Monoclinic LaMoO4 from first principles

The starting structure is a calculated one from the Alexandria database (agm002301349).

Structure relaxed by r2SCAN in the program VASP. Also run on that structure: vdW-DF2 (VASP). Relaxed separately: PBEsol (VASP) and the machine-learned potential MACE-MPA-0.

Computing times, on virtual CPUs of a shared Intel Xeon server
Method | k-points | One run
r2SCAN (VASP) | 7×7×9 | not given
r2SCAN (GPAW) | 7×7×9 | 59 min on 8 CPUs
PBEsol (VASP) | 7×7×9 | not given
vdW-DF2 (VASP) | 7×7×9 | not given
MACE-MPA-0 | n/a | under 1 s on 1 CPU
PBEsol+DMFT (w2dynamics) | 8×8×8 | not given
One run is the wall time to compute the 12-atom cell from scratch, at fixed geometry with those k-points, plus any analysis of its bands, orbitals and charges, which differs between methods. DMFT's k-points and times are for primitive cells, which can have fewer atoms, and one run covers its bands and all the iterations of its loop.

r2SCAN often misses the gap of magnetic compounds like this one. vdW-DF2 is the second nonlocal van der Waals functional, made for molecules. The density of states is a broadened average over interpolated bands, and can be 20% or more from the value at the Fermi level itself. Bulk LaMoO4 was computed with parallel spins. At its relaxed geometry under PBEsol, one antiparallel start ends about 15 meV per magnetic atom higher, and no other order was tried.

Monoclinic, C2/c (No. 15), with a = 7.200 Å, b = 11.552 Å, c = 5.153 Å, β = 129.8°
O 8f (0.137, 0.2984, 0.144), 8f (0.269, 0.0344, 0.313)
Mo 4e (0, 0.4032, 1/4)
La 4e (0, 0.1329, 3/4)

At 0 K, MACE-MPA-0 finds no imaginary vibration in a supercell of 24 atoms.

Formation energy (eV/atom): r2SCAN gives −2.938, PBEsol gives −2.735
Spin moment per atom (μB): r2SCAN gives 0.17, PBEsol gives 0.16, vdW-DF2 gives 0.17
Volume per atom (Å³): r2SCAN gives 13.73, PBEsol gives 13.33, MACE-MPA-0 gives 14.20
Bulk modulus (GPa): MACE-MPA-0 gives 115
Density of states within 0.4 eV of E_F (states/eV per atom): r2SCAN gives 0.21, PBEsol gives 0.36, vdW-DF2 gives 0.30

It has no band gap in r2SCAN, and the states at the Fermi level are mainly Mo d. Dynamical mean-field theory (PBEsol+DMFT in w2dynamics; U = 3.7 eV and J = 0.53 eV on Mo d; a static U of 8 eV on O p; no 4f states) describes the paramagnet at 600 K. Such results depend on U and J, and some true Mott insulators stay metals. The paramagnet is a metal whose quasiparticles are damped, so its mass enhancement is rough. It has a mass enhancement of 3.2 and unscreened d moments of up to 0.8 μB.